Pt12In2AlGa (I4/mmm)

This crystal was built from Ni6InGa (P4/mmm) by replacing 50% of the Ga by Al in an ordered pattern, then replacing Ni by Pt.

How was it computed?
We optimised the atoms and lattice with plane-wave PBEsol in VASP, keeping the symmetry. For comparison we relaxed it with the machine-learned potential SevenNet-l3i5.

Computing times, on virtual CPUs of a shared Intel Xeon server
Method | k-points | One run
PBEsol (VASP) | 7×7×7 | 2.6 min on 4 CPUs
r2SCAN (VASP) | 7×7×7 | 4 min on 12 CPUs
TM (VASP) | 7×7×7 | 3.8 min on 12 CPUs
SevenNet-l3i5 | n/a | 1 s on 1 CPU
One run is the wall time to compute the 16-atom cell from scratch, at fixed geometry with those k-points, plus any analysis of its bands, orbitals and charges, which differs between methods.

The density of states is a broadened average over interpolated bands, and can be 20% or more from the value at the Fermi level itself.

Where are the atoms?
Tetragonal, I4/mmm (No. 139), with a = 5.571 Å, c = 15.747 Å
Pt 4d (0, 1/2, 1/4), 4c (0, 1/2, 0), 16m (0.251, 0.251, 0.1197)
Al 2b (0, 0, 1/2)
Ga 2a (0, 0, 0)
In 4e (0, 0, 1/4)

What does the calculation predict?
Property | Method and value
Formation energy (eV/atom) | PBEsol gives −0.475, SevenNet-l3i5 gives −0.487
Volume per atom (Å³) | PBEsol gives 15.27, SevenNet-l3i5 gives 15.94
Bulk modulus (GPa) | SevenNet-l3i5 gives 212
Density of states within 0.4 eV of E_F (states/eV per atom) | PBEsol gives 0.63

It has no band gap in PBEsol, and the states at the Fermi level are mainly Pt d.

What is known of its stability?
At 0 K, SevenNet-l3i5 finds no imaginary vibration in a supercell of 64 atoms.